Relaxed structures: PbSn5Se6

In PbSn5Se6, every Sn atom was replaced by Mg or Cd. Each began in the structure of PbSn5Se6, and the atoms and the lattice relaxed within its symmetry.

PbSn5Se6 (C2/m), relaxed in LDA (VASP):
{"group": "C2/m", "cell": {"a": 7.26, "b": 12.57, "c": 7.262, "beta": 109.51}, "sites": [["Pb", "2a", 0, 0, 0], ["Se", "4i", 0.2447, 0.5, 0.251], ["Se", "8j", 0.2461, 0.3308, 0.7465], ["Sn", "2d", 0, 0.5, 0.5], ["Sn", "4g", 0, 0.333, 0], ["Sn", "4h", 0, 0.165, 0.5]]}

PbSn5Se6 (C2/m), relaxed in SCAN+rVV10 (VASP):
{"group": "C2/m", "cell": {"a": 7.373, "b": 12.763, "c": 7.36, "beta": 109.5}, "sites": [["Pb", "2a", 0, 0, 0], ["Se", "4i", 0.2442, 0.5, 0.2492], ["Se", "8j", 0.2462, 0.3311, 0.7463], ["Sn", "2d", 0, 0.5, 0.5], ["Sn", "4g", 0, 0.334, 0], ["Sn", "4h", 0, 0.1671, 0.5]]}

PbSn5Se6 (C2/m), relaxed in HSE03 (our DFT code):
{"group": "C2/m", "cell": {"a": 7.405, "b": 12.82, "c": 7.406, "beta": 109.47}, "sites": [["Pb", "2a", 0, 0, 0], ["Se", "4i", 0.2449, 0.5, 0.2507], ["Se", "8j", 0.2463, 0.3309, 0.7465], ["Sn", "2d", 0, 0.5, 0.5], ["Sn", "4g", 0, 0.3338, 0], ["Sn", "4h", 0, 0.1663, 0.5]]}

PbMg5Se6 (C2/m), relaxed in r2SCAN (our DFT code):
{"group": "C2/m", "cell": {"a": 6.877, "b": 11.929, "c": 6.869, "beta": 109.51}, "sites": [["Mg", "2d", 0, 0.5, 0.5], ["Mg", "4g", 0, 0.3305, 0], ["Mg", "4h", 0, 0.1632, 0.5], ["Pb", "2a", 0, 0, 0], ["Se", "4i", 0.2364, 0.5, 0.2651], ["Se", "8j", 0.2352, 0.3231, 0.7417]]}

PbMg5Se6 (C2/m), relaxed in r2SCAN+rVV10 (our DFT code):
{"group": "C2/m", "cell": {"a": 6.852, "b": 11.883, "c": 6.844, "beta": 109.53}, "sites": [["Mg", "2d", 0, 0.5, 0.5], ["Mg", "4g", 0, 0.3306, 0], ["Mg", "4h", 0, 0.1628, 0.5], ["Pb", "2a", 0, 0, 0], ["Se", "4i", 0.2361, 0.5, 0.2646], ["Se", "8j", 0.2352, 0.3231, 0.7414]]}

PbMg5Se6 (C2/m), relaxed in SCAN+rVV10 (VASP):
{"group": "C2/m", "cell": {"a": 6.842, "b": 11.869, "c": 6.835, "beta": 109.55}, "sites": [["Mg", "2d", 0, 0.5, 0.5], ["Mg", "4g", 0, 0.3305, 0], ["Mg", "4h", 0, 0.1626, 0.5], ["Pb", "2a", 0, 0, 0], ["Se", "4i", 0.2361, 0.5, 0.2648], ["Se", "8j", 0.235, 0.3229, 0.7414]]}

PbMg5Se6 (C2/m), relaxed in HSE03 (our DFT code):
{"group": "C2/m", "cell": {"a": 6.873, "b": 11.92, "c": 6.864, "beta": 109.52}, "sites": [["Mg", "2d", 0, 0.5, 0.5], ["Mg", "4g", 0, 0.3303, 0], ["Mg", "4h", 0, 0.1629, 0.5], ["Pb", "2a", 0, 0, 0], ["Se", "4i", 0.2362, 0.5, 0.2649], ["Se", "8j", 0.2349, 0.323, 0.7417]]}

PbMg5Se6 (C2/m), relaxed in HSE06 (our DFT code):
{"group": "C2/m", "cell": {"a": 6.867, "b": 11.912, "c": 6.859, "beta": 109.52}, "sites": [["Mg", "2d", 0, 0.5, 0.5], ["Mg", "4g", 0, 0.3304, 0], ["Mg", "4h", 0, 0.1629, 0.5], ["Pb", "2a", 0, 0, 0], ["Se", "4i", 0.2362, 0.5, 0.265], ["Se", "8j", 0.235, 0.323, 0.7417]]}

PbMg5Se6 (C2/m), relaxed in LDA (CP2K):
{"group": "C2/m", "cell": {"a": 6.805, "b": 11.8, "c": 6.802, "beta": 109.46}, "sites": [["Mg", "2d", 0, 0.5, 0.5], ["Mg", "4g", 0, 0.3313, 0], ["Mg", "4h", 0, 0.1627, 0.5], ["Pb", "2a", 0, 0, 0], ["Se", "4i", 0.2376, 0.5, 0.2617], ["Se", "8j", 0.2376, 0.3246, 0.742]]}

PbCd5Se6 (C2/m), relaxed in LDA (VASP):
{"group": "C2/m", "cell": {"a": 6.918, "b": 12.001, "c": 6.926, "beta": 109.28}, "sites": [["Cd", "2d", 0, 0.5, 0.5], ["Cd", "4g", 0, 0.3315, 0], ["Cd", "4h", 0, 0.1628, 0.5], ["Pb", "2a", 0, 0, 0], ["Se", "4i", 0.2401, 0.5, 0.2606], ["Se", "8j", 0.2379, 0.3263, 0.7439]]}

PbCd5Se6 (C2/m), relaxed in r2SCAN+rVV10 (our DFT code):
{"group": "C2/m", "cell": {"a": 7.016, "b": 12.17, "c": 7.018, "beta": 109.24}, "sites": [["Cd", "2d", 0, 0.5, 0.5], ["Cd", "4g", 0, 0.3313, 0], ["Cd", "4h", 0, 0.1638, 0.5], ["Pb", "2a", 0, 0, 0], ["Se", "4i", 0.2406, 0.5, 0.2619], ["Se", "8j", 0.2381, 0.3258, 0.7447]]}

PbCd5Se6 (C2/m), relaxed in SCAN+rVV10 (VASP):
{"group": "C2/m", "cell": {"a": 7.022, "b": 12.167, "c": 7.022, "beta": 109.26}, "sites": [["Cd", "2d", 0, 0.5, 0.5], ["Cd", "4g", 0, 0.3302, 0], ["Cd", "4h", 0, 0.1633, 0.5], ["Pb", "2a", 0, 0, 0], ["Se", "4i", 0.2405, 0.5, 0.2616], ["Se", "8j", 0.2382, 0.326, 0.7449]]}

PbCd5Se6 (C2/m), relaxed in HSE03 (our DFT code):
{"group": "C2/m", "cell": {"a": 7.063, "b": 12.252, "c": 7.065, "beta": 109.24}, "sites": [["Cd", "2d", 0, 0.5, 0.5], ["Cd", "4g", 0, 0.331, 0], ["Cd", "4h", 0, 0.1643, 0.5], ["Pb", "2a", 0, 0, 0], ["Se", "4i", 0.2425, 0.5, 0.264], ["Se", "8j", 0.2363, 0.3258, 0.746]]}

PbCd5Se6 (C2/m), relaxed in HSE06 (our DFT code):
{"group": "C2/m", "cell": {"a": 7.056, "b": 12.241, "c": 7.058, "beta": 109.24}, "sites": [["Cd", "2d", 0, 0.5, 0.5], ["Cd", "4g", 0, 0.3309, 0], ["Cd", "4h", 0, 0.1643, 0.5], ["Pb", "2a", 0, 0, 0], ["Se", "4i", 0.2424, 0.5, 0.2641], ["Se", "8j", 0.2362, 0.3257, 0.7459]]}

PbCd5Se6 (C2/m), held on the lattice of PbSn5Se6, relaxed in r2SCAN (our DFT code):
{"group": "C2/m", "cell": {"a": 7.401, "b": 12.811, "c": 7.402, "beta": 109.47}, "sites": [["Cd", "2d", 0, 0.5, 0.5], ["Cd", "4g", 0, 0.3146, 0], ["Cd", "4h", 0, 0.1593, 0.5], ["Pb", "2a", 0, 0, 0], ["Se", "4i", 0.2336, 0, 0.7157], ["Se", "8j", 0.2071, 0.3278, 0.7547]]}

PbCd5Se6 (C2/m), held on the lattice of PbSn5Se6, relaxed in PBEsol (our DFT code):
{"group": "C2/m", "cell": {"a": 7.315, "b": 12.668, "c": 7.317, "beta": 109.5}, "sites": [["Cd", "2d", 0, 0.5, 0.5], ["Cd", "4g", 0, 0.3169, 0], ["Cd", "4h", 0, 0.1599, 0.5], ["Pb", "2a", 0, 0, 0], ["Se", "4i", 0.2352, 0, 0.7173], ["Se", "8j", 0.2082, 0.3279, 0.7536]]}

PbCd5Se6 (C2/m), held on the lattice of PbSn5Se6, relaxed in r2SCAN+rVV10 (our DFT code):
{"group": "C2/m", "cell": {"a": 7.36, "b": 12.742, "c": 7.359, "beta": 109.48}, "sites": [["Cd", "2d", 0, 0.5, 0.5], ["Cd", "4g", 0, 0.3187, 0], ["Cd", "4h", 0, 0.1606, 0.5], ["Pb", "2a", 0, 0, 0], ["Se", "4i", 0.237, 0, 0.7186], ["Se", "8j", 0.2116, 0.3275, 0.7533]]}

PbCd5Se6 (C2/m), held on the lattice of PbSn5Se6, relaxed in SCAN+rVV10 (VASP):
{"group": "C2/m", "cell": {"a": 7.372, "b": 12.765, "c": 7.36, "beta": 109.51}, "sites": [["Cd", "2d", 0, 0.5, 0.5], ["Cd", "4g", 0, 0.315, 0], ["Cd", "4h", 0, 0.1584, 0.5], ["Pb", "2a", 0, 0, 0], ["Se", "4i", 0.2351, 0, 0.7179], ["Se", "8j", 0.2083, 0.3279, 0.7538]]}

PbCd5Se6 (C2/m), held on the lattice of PbSn5Se6, relaxed in HSE03 (our DFT code):
{"group": "C2/m", "cell": {"a": 7.393, "b": 12.797, "c": 7.395, "beta": 109.49}, "sites": [["Cd", "2d", 0, 0.5, 0.5], ["Cd", "4g", 0, 0.3127, 0], ["Cd", "4h", 0, 0.1587, 0.5], ["Pb", "2a", 0, 0, 0], ["Se", "4i", 0.2316, 0, 0.7143], ["Se", "8j", 0.2043, 0.3283, 0.7555]]}

PbCd5Se6 (C2/m), held on the lattice of PbSn5Se6, relaxed in HSE06 (our DFT code):
{"group": "C2/m", "cell": {"a": 7.386, "b": 12.785, "c": 7.387, "beta": 109.49}, "sites": [["Cd", "2d", 0, 0.5, 0.5], ["Cd", "4g", 0, 0.3123, 0], ["Cd", "4h", 0, 0.1587, 0.5], ["Pb", "2a", 0, 0, 0], ["Se", "4i", 0.2316, 0, 0.714], ["Se", "8j", 0.2042, 0.3282, 0.7555]]}

PbCd5Se6 (C2/m), held on the lattice of PbSn5Se6, relaxed in LDA (CP2K):
{"group": "C2/m", "cell": {"a": 7.245, "b": 12.543, "c": 7.248, "beta": 109.49}, "sites": [["Cd", "2d", 0, 0.5, 0.5], ["Cd", "4g", 0, 0.3223, 0], ["Cd", "4h", 0, 0.1611, 0.5], ["Pb", "2a", 0, 0, 0], ["Se", "4i", 0.2368, 0, 0.7221], ["Se", "8j", 0.2133, 0.3285, 0.7528]]}
